Monoclinic Fe2Te3S from first principles

This crystal was modelled from FeSe2 (Pnnm) by replacing Se by Te, then replacing 25% of the Te by S in an ordered pattern.

Structure relaxed by PBEsol in the program VASP. Also run on that structure: r2SCAN (VASP). Relaxed separately: the machine-learned potential SevenNet-l3i5.

Computing times, on virtual CPUs of a shared server
Method | k-points | One run
PBEsol (VASP) | 7×6×9 | 2.5 min on 1 CPU
r2SCAN (VASP) | 7×6×9 | 3.6 min on 2 CPUs
SevenNet-l3i5 | n/a | under 1 s on 1 CPU
One run is the wall time to compute the 6-atom cell from scratch, at fixed geometry with those k-points, plus any analysis of its bands, orbitals and charges, which differs between methods.

The properties listed below are for a state with no moment on Fe. Spin-orbit coupling is left out of the properties listed below, though the crystal holds Te. The formation energy's elemental references include the S8 molecule. The density of states is a broadened average over interpolated bands, and can be 20% or more from the value at the Fermi level itself.

Band gap (eV): PBEsol gives 0.00, r2SCAN gives 0.26
Formation energy (eV/atom): PBEsol gives −0.279, SevenNet-l3i5 gives −0.227
Volume per atom (Å³): PBEsol gives 18.62, SevenNet-l3i5 gives 19.60
Bulk modulus (GPa): SevenNet-l3i5 gives 86
Density of states within 0.4 eV of E_F (states/eV per atom): PBEsol gives 0.36

It has no band gap in PBEsol, and the states at the Fermi level are mainly Fe d.

At 0 K, SevenNet-l3i5 finds no imaginary vibration in a supercell of 48 atoms. Its PBEsol energy of mixing from FeTe2 and FeS2 in the Pnnm structure is +97 meV/atom.

The crystal is monoclinic, Pm (No. 6), with a = 5.011 Å, b = 3.731 Å, c = 5.981 Å, β = 92.5°. Its sites are Fe 1a (0.012, 0, 0.015), 1b (0.479, 1/2, 0.489); S 1a (0.226, 0, 0.357); Te 1a (0.775, 0, 0.632), 1b (0.734, 1/2, 0.145), 1b (0.275, 1/2, 0.861).